Relaxed structures: AgAlS2

Biaxial strain was applied to AgAlS2 in the (0001) plane. Positive strain is tensile. Indices refer to the conventional cell of the ordered crystal (R-3m). The atoms and the rest of the lattice relaxed, so that the only stress is the imposed one.

AgAlS2 (R-3m), relaxed in rev-vdW-DF2 (VASP):
{"group": "R-3m", "cell": {"a": 3.526, "c": 21.886}, "sites": [["Ag", "3a", 0, 0, 0], ["Al", "3b", 0, 0, 0.5], ["S", "6c", 0, 0, 0.1078]]}

AgAlS2 (R-3m), relaxed in WC (SIESTA):
{"group": "R-3m", "cell": {"a": 3.517, "c": 21.921}, "sites": [["Ag", "3a", 0, 0, 0], ["Al", "3b", 0, 0, 0.5], ["S", "6c", 0, 0, 0.1075]]}

AgAlS2 (R-3m), -1% biaxial strain in the (0001) plane, relaxed in r2SCAN (VASP):
{"group": "R-3m", "cell": {"a": 3.49, "c": 21.888}, "sites": [["Ag", "3a", 0, 0, 0], ["Al", "3b", 0, 0, 0.5], ["S", "6c", 0, 0, 0.1077]]}

AgAlS2 (R-3m), -1% biaxial strain in the (0001) plane, relaxed in PBEsol (Quantum ESPRESSO):
{"group": "R-3m", "cell": {"a": 3.472, "c": 21.741}, "sites": [["Ag", "3a", 0, 0, 0], ["Al", "3b", 0, 0, 0.5], ["S", "6c", 0, 0, 0.1072]]}

AgAlS2 (R-3m), -1% biaxial strain in the (0001) plane, relaxed in rev-vdW-DF2 (VASP):
{"group": "R-3m", "cell": {"a": 3.491, "c": 21.946}, "sites": [["Ag", "3a", 0, 0, 0], ["Al", "3b", 0, 0, 0.5], ["S", "6c", 0, 0, 0.1075]]}

AgAlS2 (R-3m), -1% biaxial strain in the (0001) plane, relaxed in WC (SIESTA):
{"group": "R-3m", "cell": {"a": 3.482, "c": 21.981}, "sites": [["Ag", "3a", 0, 0, 0], ["Al", "3b", 0, 0, 0.5], ["S", "6c", 0, 0, 0.1073]]}

AgAlS2 (R-3m), +1% biaxial strain in the (0001) plane, relaxed in r2SCAN (VASP):
{"group": "R-3m", "cell": {"a": 3.561, "c": 21.771}, "sites": [["Ag", "3a", 0, 0, 0], ["Al", "3b", 0, 0, 0.5], ["S", "6c", 0, 0, 0.1082]]}

AgAlS2 (R-3m), +1% biaxial strain in the (0001) plane, relaxed in PBEsol (Quantum ESPRESSO):
{"group": "R-3m", "cell": {"a": 3.542, "c": 21.613}, "sites": [["Ag", "3a", 0, 0, 0], ["Al", "3b", 0, 0, 0.5], ["S", "6c", 0, 0, 0.1077]]}

AgAlS2 (R-3m), +1% biaxial strain in the (0001) plane, relaxed in rev-vdW-DF2 (VASP):
{"group": "R-3m", "cell": {"a": 3.562, "c": 21.826}, "sites": [["Ag", "3a", 0, 0, 0], ["Al", "3b", 0, 0, 0.5], ["S", "6c", 0, 0, 0.108]]}

AgAlS2 (R-3m), +1% biaxial strain in the (0001) plane, relaxed in WC (SIESTA):
{"group": "R-3m", "cell": {"a": 3.552, "c": 21.86}, "sites": [["Ag", "3a", 0, 0, 0], ["Al", "3b", 0, 0, 0.5], ["S", "6c", 0, 0, 0.1078]]}

AgAlS2 (R-3m), +2% biaxial strain in the (0001) plane, relaxed in r2SCAN (VASP):
{"group": "R-3m", "cell": {"a": 3.596, "c": 21.713}, "sites": [["Ag", "3a", 0, 0, 0], ["Al", "3b", 0, 0, 0.5], ["S", "6c", 0, 0, 0.1085]]}

AgAlS2 (R-3m), +2% biaxial strain in the (0001) plane, relaxed in PBEsol (Quantum ESPRESSO):
{"group": "R-3m", "cell": {"a": 3.577, "c": 21.551}, "sites": [["Ag", "3a", 0, 0, 0], ["Al", "3b", 0, 0, 0.5], ["S", "6c", 0, 0, 0.108]]}

AgAlS2 (R-3m), +2% biaxial strain in the (0001) plane, relaxed in rev-vdW-DF2 (VASP):
{"group": "R-3m", "cell": {"a": 3.597, "c": 21.766}, "sites": [["Ag", "3a", 0, 0, 0], ["Al", "3b", 0, 0, 0.5], ["S", "6c", 0, 0, 0.1083]]}

AgAlS2 (R-3m), +2% biaxial strain in the (0001) plane, relaxed in WC (SIESTA):
{"group": "R-3m", "cell": {"a": 3.587, "c": 21.798}, "sites": [["Ag", "3a", 0, 0, 0], ["Al", "3b", 0, 0, 0.5], ["S", "6c", 0, 0, 0.1081]]}

AgAlS2 (R-3m), +2% biaxial strain in the (0001) plane, other dimensions held, relaxed in r2SCAN (VASP):
{"group": "R-3m", "cell": {"a": 3.596, "c": 21.833}, "sites": [["Ag", "3a", 0, 0, 0], ["Al", "3b", 0, 0, 0.5], ["S", "6c", 0, 0, 0.1084]]}

AgAlS2 (R-3m), +2% biaxial strain in the (0001) plane, other dimensions held, relaxed in PBEsol (Quantum ESPRESSO):
{"group": "R-3m", "cell": {"a": 3.577, "c": 21.676}, "sites": [["Ag", "3a", 0, 0, 0], ["Al", "3b", 0, 0, 0.5], ["S", "6c", 0, 0, 0.108]]}

AgAlS2 (R-3m), +2% biaxial strain in the (0001) plane, other dimensions held, relaxed in rev-vdW-DF2 (VASP):
{"group": "R-3m", "cell": {"a": 3.597, "c": 21.886}, "sites": [["Ag", "3a", 0, 0, 0], ["Al", "3b", 0, 0, 0.5], ["S", "6c", 0, 0, 0.1083]]}

AgAlS2 (R-3m), +2% biaxial strain in the (0001) plane, other dimensions held, relaxed in WC (SIESTA):
{"group": "R-3m", "cell": {"a": 3.587, "c": 21.921}, "sites": [["Ag", "3a", 0, 0, 0], ["Al", "3b", 0, 0, 0.5], ["S", "6c", 0, 0, 0.1081]]}
